Crystal record: Ti5Nb (Amm2)

The starting structure is a calculated one from the Alexandria database (agm003299326).

How was it computed?
Structure relaxed by r2SCAN in the program VASP. Relaxed separately: PBEsol (VASP).

Computing times, on virtual CPUs of a shared Intel Xeon server
Method | k-points | One run
r2SCAN (VASP) | 11×8×11 | not given
r2SCAN (GPAW) | 11×8×11 | 11 min on 8 CPUs
PBEsol (VASP) | 11×8×11 | not given
mBEEF (VASP) | 11×8×11 | not given
One run is the wall time to compute the 6-atom cell from scratch, at fixed geometry with those k-points, plus any analysis of its bands, orbitals and charges, which differs between methods.

The density of states is a broadened average over interpolated bands, and can be 20% or more from the value at the Fermi level itself.

What does the calculation predict?
Formation energy (eV/atom): r2SCAN gives 0.058, PBEsol gives 0.046
Volume per atom (Å³): r2SCAN gives 17.41, PBEsol gives 16.72
Density of states at E_F (states/eV per atom): r2SCAN gives 1.18, PBEsol gives 1.36

It has no band gap in r2SCAN, and the states at the Fermi level are mainly Ti d.

What is known of its stability?
The machine-learned potential SevenNet-0 relaxes the crystal into a higher symmetry, or very nearly so. In r2SCAN it is unstable against its elements.

Where are the atoms?
data_Ti5Nb
_symmetry_space_group_name_H-M 'Amm2'
_symmetry_Int_Tables_number 38
_cell_length_a 4.434
_cell_length_b 3.254
_cell_length_c 14.482
_cell_angle_alpha 90
_cell_angle_beta 90
_cell_angle_gamma 90
loop_
_atom_site_label
_atom_site_fract_x
_atom_site_fract_y
_atom_site_fract_z
Ti1 0 0 0.9999
Ti2 0 0 0.6684
Ti3 0 0 0.3358
Ti4 0.5 0 0.7982
Ti5 0.5 0 0.1302
Nb1 0.5 0 0.4674